Relaxed structures: Rb2Cd2SbBi

Superlattices of Rb2Cd2SbBi and Cs2Cd2SbBi were built with (110) interfaces. Each has n planes of Rb and then n of Cs, and n was varied. Each stands free: its atoms and lattice relaxed, so the two kinds of layer share one in-plane lattice. The two pure crystals are given unstrained, in the same structure.

CsRbCd2SbBi (Pmm2), 1 + 1 superlattice, relaxed in PBEsol (VASP):
{"group": "Pmm2", "cell": {"a": 6.953, "b": 6.954, "c": 8.783}, "sites": [["Bi", "1a", 0, 0, 0.5366], ["Bi", "1d", 0.5, 0.5, 0.5358], ["Cd", "4i", 0.25, 0.2479, 0.3362], ["Cs", "1a", 0, 0, 0.9928], ["Cs", "1c", 0.5, 0, 0.6902], ["Rb", "1b", 0, 0.5, 0.6716], ["Rb", "1d", 0.5, 0.5, 0.0108], ["Sb", "1b", 0, 0.5, 0.1468], ["Sb", "1c", 0.5, 0, 0.1459]]}

CsRbCd2SbBi (Pma2), 2 + 2 superlattice, relaxed in PBEsol (VASP):
{"group": "Pma2", "cell": {"a": 6.954, "b": 13.908, "c": 8.758}, "sites": [["Bi", "2c", 0.25, 0.1268, 0.4663], ["Bi", "2c", 0.25, 0.6233, 0.4604], ["Cd", "2a", 0, 0, 0.6637], ["Cd", "2b", 0, 0.5, 0.6639], ["Cd", "4d", 0.0001, 0.2524, 0.6638], ["Cs", "2c", 0.25, 0.1253, 0.0048], ["Cs", "2c", 0.25, 0.8748, 0.3123], ["Rb", "2c", 0.25, 0.3756, 0.3233], ["Rb", "2c", 0.25, 0.6242, 0.9938], ["Sb", "2c", 0.25, 0.3767, 0.8573], ["Sb", "2c", 0.25, 0.8732, 0.8511]]}

Cs2Cd2SbBi (P4mm), relaxed in PBEsol (VASP):
{"group": "P4mm", "cell": {"a": 4.96, "c": 8.88}, "sites": [["Bi", "1a", 0, 0, 0.4691], ["Cd", "2c", 0, 0.5, 0.6638], ["Cs", "1a", 0, 0, 0.0002], ["Cs", "1b", 0.5, 0.5, 0.3172], ["Sb", "1b", 0.5, 0.5, 0.8483]]}
